Relaxed structures: VS

In VS, one V atom in 18 was replaced by Ti or In. All runs used one cell of 36 atoms, in which the atoms and the lattice relaxed.

VS (P-6m2), relaxed in r2SCAN:
{"group": "P-6m2", "cell": {"a": 3.142, "c": 3.071}, "sites": [["S", "1c", "1/3", "2/3", 0], ["V", "1b", 0, 0, 0.5]]}

VS (P-6m2), relaxed in r2SCAN+D3(BJ)-ATM+SOC:
{"group": "P-6m2", "cell": {"a": 3.128, "c": 3.061}, "sites": [["S", "1c", "1/3", "2/3", 0], ["V", "1b", 0, 0, 0.5]]}

VS (P-6m2), relaxed in HSE06:
{"group": "P-6m2", "cell": {"a": 3.097, "c": 3.045}, "sites": [["S", "1c", "1/3", "2/3", 0], ["V", "1b", 0, 0, 0.5]]}

Ti substituting for V in VS (P-6m2), 1 in 18, relaxed in r2SCAN:
{"group": "R3m", "cell": {"a": 9.452, "c": 18.463}, "sites": [["S", "9b", 0.2208, 0.4417, 0.5828], ["S", "9b", 0.2209, 0.4418, 0.7507], ["S", "9b", 0.2218, 0.1109, 0.5833], ["S", "9b", 0.222, 0.111, 0.4165], ["S", "9b", 0.2221, 0.4442, 0.9166], ["S", "9b", 0.2221, 0.4443, 0.4167], ["Ti", "3a", 0, 0, 0], ["V", "3a", 0, 0, 0.1673], ["V", "3a", 0, 0, 0.3333], ["V", "3a", 0, 0, 0.5], ["V", "3a", 0, 0, 0.6666], ["V", "3a", 0, 0, 0.8327], ["V", "18c", 0.0001, 0.3345, 0], ["V", "18c", 0.0011, 0.3341, 0.1667]]}

Ti substituting for V in VS (P-6m2), 1 in 18, relaxed in PBEsol:
{"group": "R3m", "cell": {"a": 9.342, "c": 18.31}, "sites": [["S", "9b", 0.2209, 0.4418, 0.5828], ["S", "9b", 0.221, 0.4419, 0.7507], ["S", "9b", 0.2218, 0.1109, 0.5832], ["S", "9b", 0.222, 0.111, 0.4165], ["S", "9b", 0.2221, 0.4442, 0.9166], ["S", "9b", 0.2221, 0.4443, 0.4168], ["Ti", "3a", 0, 0, 0], ["V", "3a", 0, 0, 0.1672], ["V", "3a", 0, 0, 0.3333], ["V", "3a", 0, 0, 0.4999], ["V", "3a", 0, 0, 0.6666], ["V", "3a", 0, 0, 0.8328], ["V", "18c", 0.0011, 0.3341, 0.1667], ["V", "18c", 0.0012, 0.3334, 0.3333]]}

Ti substituting for V in VS (P-6m2), 1 in 18, relaxed in r2SCAN+D3(BJ)-ATM+SOC:
{"group": "R3m", "cell": {"a": 9.407, "c": 18.405}, "sites": [["S", "9b", 0.2208, 0.4417, 0.5829], ["S", "9b", 0.2209, 0.4418, 0.7507], ["S", "9b", 0.2218, 0.1109, 0.5832], ["S", "9b", 0.222, 0.111, 0.4165], ["S", "9b", 0.2221, 0.4441, 0.9166], ["S", "9b", 0.2221, 0.4443, 0.4168], ["Ti", "3a", 0, 0, 0], ["V", "3a", 0, 0, 0.1673], ["V", "3a", 0, 0, 0.3333], ["V", "3a", 0, 0, 0.5], ["V", "3a", 0, 0, 0.6666], ["V", "3a", 0, 0, 0.8328], ["V", "18c", 0.0001, 0.3345, 0], ["V", "18c", 0.001, 0.3341, 0.1667]]}

Ti substituting for V in VS (P-6m2), 1 in 18, relaxed in HSE06:
{"group": "R3m", "cell": {"a": 9.321, "c": 18.299}, "sites": [["S", "9b", 0.2205, 0.4409, 0.5828], ["S", "9b", 0.2206, 0.4413, 0.7509], ["S", "9b", 0.2215, 0.1108, 0.5833], ["S", "9b", 0.2218, 0.1109, 0.4163], ["S", "9b", 0.222, 0.444, 0.9165], ["S", "9b", 0.2221, 0.4443, 0.4169], ["Ti", "3a", 0, 0, 0.9999], ["V", "3a", 0, 0, 0.1671], ["V", "3a", 0, 0, 0.3332], ["V", "3a", 0, 0, 0.5], ["V", "3a", 0, 0, 0.6666], ["V", "3a", 0, 0, 0.8329], ["V", "18c", 0.0003, 0.3346, 0], ["V", "18c", 0.0014, 0.3343, 0.1667]]}

In substituting for V in VS (P-6m2), 1 in 18, relaxed in r2SCAN:
{"group": "R3m", "cell": {"a": 9.526, "c": 18.645}, "sites": [["In", "3a", 0, 0, 0.0004], ["S", "9b", 0.2162, 0.4323, 0.5783], ["S", "9b", 0.2166, 0.4332, 0.7558], ["S", "9b", 0.2204, 0.1102, 0.583], ["S", "9b", 0.2209, 0.1104, 0.4156], ["S", "9b", 0.222, 0.444, 0.4165], ["S", "9b", 0.222, 0.4441, 0.9177], ["V", "3a", 0, 0, 0.1697], ["V", "3a", 0, 0, 0.3329], ["V", "3a", 0, 0, 0.4994], ["V", "3a", 0, 0, 0.6668], ["V", "3a", 0, 0, 0.8313], ["V", "18c", 0.0002, 0.3384, 0.9999], ["V", "18c", 0.0048, 0.3372, 0.1665]]}

In substituting for V in VS (P-6m2), 1 in 18, relaxed in PBEsol:
{"group": "R3m", "cell": {"a": 9.415, "c": 18.491}, "sites": [["In", "3a", 0, 0, 0.0004], ["S", "9b", 0.216, 0.4319, 0.5782], ["S", "9b", 0.2163, 0.4326, 0.7558], ["S", "9b", 0.2204, 0.1102, 0.5831], ["S", "9b", 0.2208, 0.1104, 0.4156], ["S", "9b", 0.222, 0.444, 0.4167], ["S", "9b", 0.222, 0.4441, 0.9174], ["V", "3a", 0, 0, 0.1694], ["V", "3a", 0, 0, 0.3329], ["V", "3a", 0, 0, 0.4994], ["V", "3a", 0, 0, 0.6669], ["V", "3a", 0, 0, 0.8315], ["V", "18c", 0.0001, 0.3382, 0], ["V", "18c", 0.0049, 0.3372, 0.1665]]}

In substituting for V in VS (P-6m2), 1 in 18, relaxed in r2SCAN+D3(BJ)-ATM+SOC:
{"group": "R3m", "cell": {"a": 9.479, "c": 18.583}, "sites": [["In", "3a", 0, 0, 0.0003], ["S", "9b", 0.2162, 0.4323, 0.5783], ["S", "9b", 0.2166, 0.4332, 0.7557], ["S", "9b", 0.2204, 0.1102, 0.583], ["S", "9b", 0.2209, 0.1105, 0.4156], ["S", "9b", 0.222, 0.444, 0.9176], ["S", "9b", 0.222, 0.444, 0.4166], ["V", "3a", 0, 0, 0.1696], ["V", "3a", 0, 0, 0.3329], ["V", "3a", 0, 0, 0.4994], ["V", "3a", 0, 0, 0.6669], ["V", "3a", 0, 0, 0.8314], ["V", "18c", 0.0002, 0.3382, 0], ["V", "18c", 0.0047, 0.3371, 0.1665]]}
